Computed properties of LuPd4 (I4/m)

LuPd4 was derived from LuAg4 (I4/m) by replacing Ag by Pd.

Method
We optimised the atoms and lattice with plane-wave r2SCAN, keeping the symmetry. For comparison we relaxed it with the hybrid HSE06, PBEsol and the machine-learned potential PET-OMAD-S.

Computing times, on virtual CPUs of a shared AMD EPYC server
Method | k-points | One run
r2SCAN | 11×11×11 | 71 s on 1 CPU
PBEsol | 11×11×11 | 62 s on 1 CPU
r2SCAN+rVV10 | 11×11×11 | 50 s on 1 CPU
HSE06 | 9×9×9 | 40 s on 8 CPUs
HSE03 | 9×9×9 | 69 s on 8 CPUs
PET-OMAD-S | n/a | under 1 s on 1 CPU
One run is the wall time to compute the 5-atom cell from scratch, at fixed geometry with those k-points, plus any analysis of its bands, orbitals and charges, which differs between methods.

HSE06 tends to make a metal's bands too wide and its moments too large, so a GGA is often nearer to measurement. The density of states is a broadened average over interpolated bands, and can be 20% or more from the value at the Fermi level itself.

Structure
data_LuPd4
_symmetry_space_group_name_H-M 'I4/m'
_symmetry_Int_Tables_number 87
_cell_length_a 6.344
_cell_length_b 6.344
_cell_length_c 4.082
_cell_angle_alpha 90
_cell_angle_beta 90
_cell_angle_gamma 90
loop_
_atom_site_label
_atom_site_fract_x
_atom_site_fract_y
_atom_site_fract_z
Pd1 0.1959 0.4066 0
Lu1 0 0 0

Stability
At 0 K, PBEsol finds no imaginary vibration at the zone centre.

Properties
Property | r2SCAN | HSE06 | PBEsol | PET-OMAD-S
Formation energy (eV/atom) | −0.697 | −0.838 | −0.651 | −0.546
Volume per atom (Å³) | 16.43 | 16.61 | 16.05 | 16.18
Bulk modulus (GPa) | 151 | 140 | 160 | 147
Density of states at E_F (states/eV per atom) | 0.40 | 0.28 | 0.43 | n/a
Shear modulus (GPa) | 47 | 43 | 53 | 51
Debye temperature from elasticity (K) | 259 | 248 | 274 | 269
Highest phonon at Γ (cm⁻¹) | n/a | 177 | 186 | 175

It has no band gap in r2SCAN. It has none in HSE06 or HSE03 either.